Relaxed structures: NiPd

The amount of Cu in NiPd was varied, by putting it in place of one Pd atom (next to 3 Ni and 9 Pd) in cells of 24 and 12 atoms. In each cell the atoms and the lattice relaxed.

NiPd (P-3m1), spin-polarized, relaxed in PBE (VASP):
{"group": "P-3m1", "cell": {"a": 2.681, "c": 12.846}, "sites": [["Ni", "1b", 0, 0, 0.5], ["Ni", "2d", "1/3", "2/3", 0.3508], ["Pd", "1a", 0, 0, 0], ["Pd", "2d", "1/3", "2/3", 0.8149]]}

Cu substituting for Pd (next to 3 Ni and 9 Pd) in NiPd (P-3m1), 8.33% Cu, spin-polarized, relaxed in PBE (VASP):
{"group": "P3m1", "cell": {"a": 5.339, "c": 12.811}, "sites": [["Cu", "1a", 0, 0, 0.5152], ["Ni", "1a", 0, 0, 0.9828], ["Ni", "1b", "1/3", "2/3", 0.6835], ["Ni", "1c", "2/3", "1/3", 0.8326], ["Ni", "3d", 0.1663, 0.3327, 0.8327], ["Ni", "3d", 0.3287, 0.1644, 0.682], ["Ni", "3d", 0.5002, 0.0004, 0.9825], ["Pd", "1b", "1/3", "2/3", 0.1486], ["Pd", "1c", "2/3", "1/3", 0.3344], ["Pd", "3d", 0, 0.5, 0.5186], ["Pd", "3d", 0.1662, 0.3324, 0.3359], ["Pd", "3d", 0.3332, 0.1666, 0.1493]]}

Cu substituting for Pd (next to 3 Ni and 9 Pd) in NiPd (P-3m1), 16.7% Cu, spin-polarized, relaxed in PBE (VASP):
12
Lattice="1.3305 -2.3045 0 -2.6611 0 0 0 0 -25.5135" pbc="T T T"
Ni 0 0 -25.369
Ni -1.331 -0.768 -23.444
Ni 0 -1.536 -21.517
Pd 0 0 -19.374
Pd -1.331 -0.768 -16.981
Pd 0 -1.536 -14.587
Ni 0 0 -12.447
Ni -1.331 -0.768 -10.526
Ni 0 -1.536 -8.591
Cu 0 0 -6.588
Pd -1.331 -0.768 -4.41
Pd 0 -1.536 -2.003
